Relaxed structures: Ga2AlN3

In Ga2AlN3, every Al atom was replaced by Y or In. Each began in the structure of Ga2AlN3, and the atoms and the lattice relaxed within its symmetry.

Ga2AlN3 (I-4m2), relaxed in LDA (GPAW):
{"group": "I-4m2", "cell": {"a": 3.159, "c": 13.354}, "sites": [["Al", "2a", 0, 0, 0], ["Ga", "4e", 0, 0, 0.3357], ["N", "2d", 0, 0.5, 0.75], ["N", "4f", 0, 0.5, 0.0775]]}

Ga2YN3 (I-4m2), relaxed in LDA (SIESTA):
{"group": "I-4m2", "cell": {"a": 3.341, "c": 14.12}, "sites": [["Ga", "4e", 0, 0, 0.3243], ["N", "2d", 0, 0.5, 0.75], ["N", "4f", 0, 0.5, 0.1004], ["Y", "2a", 0, 0, 0]]}

Ga2InN3 (I-4m2), relaxed in PBEsol (Quantum ESPRESSO):
{"group": "I-4m2", "cell": {"a": 3.284, "c": 14.083}, "sites": [["Ga", "4e", 0, 0, 0.3271], ["In", "2a", 0, 0, 0], ["N", "2d", 0, 0.5, 0.75], ["N", "4f", 0, 0.5, 0.0968]]}

Ga2InN3 (I-4m2), relaxed in LDA (GPAW):
{"group": "I-4m2", "cell": {"a": 3.28, "c": 14.033}, "sites": [["Ga", "4e", 0, 0, 0.3279], ["In", "2a", 0, 0, 0], ["N", "2d", 0, 0.5, 0.75], ["N", "4f", 0, 0.5, 0.0945]]}

Ga2InN3 (I-4m2), relaxed in r2SCAN (VASP):
{"group": "I-4m2", "cell": {"a": 3.292, "c": 14.099}, "sites": [["Ga", "4e", 0, 0, 0.3271], ["In", "2a", 0, 0, 0], ["N", "2d", 0, 0.5, 0.75], ["N", "4f", 0, 0.5, 0.0967]]}
